KCoVO4 (Pnma)

The starting structure is that of KPbVO4 (Pnma), with Pb replaced by Co.

Method
VASP relaxed the atoms and the lattice in PBE+U, with PBE PAW potentials (O, K_sv, V_pv, Co), a 520 eV cutoff, Gaussian smearing of 0.05 eV, U = 3.25 eV on V d, U = 3.32 eV on Co d and 3×4×2 k-points along the computed cell's own vectors. r2SCAN was run once at that geometry, with no U, from the same starting spins. The spins are collinear and spin–orbit coupling is left out, so no moment has an orbital part. An atom's moment is the part within a sphere round it, so the atoms' moments needn't add up to the cell's. In a test, such moments on V to Ni lay typically 0.2 to 0.4 μB from measured ordered moments. In a test, a search of spin orders like the one below ended with antiparallel spins for three in four known antiferromagnets, and with parallel ones for seven in eight ferromagnets.

Computing times, on virtual CPUs of a shared Intel Xeon server
Method | k-points | Work | Runs | Total CPU time
PBE+U (VASP) | 3×4×2 | 1 cell of 28 atoms, relaxed | 12 | 11 h
r2SCAN (VASP) | 3×4×2 | 1 cell of 28 atoms, fixed geometry | 1 | 94 min
A total includes any relaxation, mostly from another method's geometry, and further runs for band edges, spin states, other properties or references, whose cells and meshes can differ.

The atoms moved far, or the cell changed much in shape, as it relaxed. So its bonds may not be those of the starting structure. The PBE+U formation energy is against the pure elements, each relaxed by the same method but with no U on V or Co. It includes the fitted corrections of Wang et al. (2021) that the Materials Project uses: −0.687 eV for each O, −1.700 eV for each V and −1.638 eV for each Co. In a test on known compounds, such values lay typically 0.05 eV per atom from measured enthalpies, and over 0.18 in one case of ten. It doesn't show whether the crystal is stable against other compounds.

Structure
The crystal is orthorhombic (Pnma). Its 28-atom cell in JSON:
{"lattice_angstrom": [[6.9703, 0.0, 0.0], [0.0, 6.2157, 0.0], [0.0, 0.0, 9.8873]], "species": ["O", "O", "O", "O", "O", "O", "O", "O", "O", "O", "O", "O", "O", "O", "O", "O", "K", "K", "K", "K", "V", "V", "V", "V", "Co", "Co", "Co", "Co"], "fractional": [[0.0055, 0.25, 0.4659], [0.9945, 0.75, 0.5341], [0.5055, 0.25, 0.0341], [0.4945, 0.75, 0.9659], [0.6862, 0.75, 0.3367], [0.3138, 0.25, 0.6633], [0.1862, 0.75, 0.1633], [0.8138, 0.25, 0.8367], [0.6609, 0.527, 0.6012], [0.3391, 0.027, 0.3988], [0.1609, 0.973, 0.8988], [0.8391, 0.473, 0.1012], [0.3391, 0.473, 0.3988], [0.6609, 0.973, 0.6012], [0.8391, 0.027, 0.1012], [0.1609, 0.527, 0.8988], [0.6788, 0.25, 0.3421], [0.3212, 0.75, 0.6579], [0.1788, 0.25, 0.1579], [0.8212, 0.75, 0.8421], [0.7576, 0.75, 0.516], [0.2424, 0.25, 0.484], [0.2576, 0.75, 0.984], [0.7424, 0.25, 0.016], [0.8793, 0.75, 0.1856], [0.1207, 0.25, 0.8144], [0.3793, 0.75, 0.3144], [0.6207, 0.25, 0.6856]]}

Spin moments in μB, in the same order of atoms:
PBE+U: −0.01 0.01 0.01 −0.01 0.01 −0.01 −0.01 0.01 0.03 −0.03 −0.03 0.03 −0.03 0.03 0.03 −0.03 0.00 0.00 0.00 0.00 0.06 −0.06 −0.06 0.06 2.68 −2.68 −2.68 2.68
r2SCAN: 0.02 −0.02 −0.02 0.02 −0.02 0.02 0.02 −0.02 −0.05 0.05 0.05 −0.05 0.05 −0.05 −0.05 0.05 0.00 0.00 0.00 0.00 −0.04 0.04 0.04 −0.04 −2.63 2.63 2.63 −2.63

Results
Property | Method and value
Net spin moment of the 28-atom cell | PBE+U gives 0.00 μB, r2SCAN gives 0.01 μB
Formation energy | PBE+U gives −2.037 eV/atom
Volume | PBE+U gives 15.30 Å³ per atom

In PBE+U the state given has antiparallel spins that cancel, and a gap at the computed k-points. Its spins started with sizes of 4 μB on Co. The crystal was first relaxed from a start with parallel spins, and two other patterns of signs were then tried at that geometry. The lower lay 11 meV per atom of Co below the first state, so it was relaxed in its turn and is the one given. The first had parallel spins, with a net moment of 12.00 μB for this cell. An order that wasn't tried may lie lower. The relaxation kept the symmetry of the atoms and their starting spins. Any distortions of under 0.02 Å were then averaged out.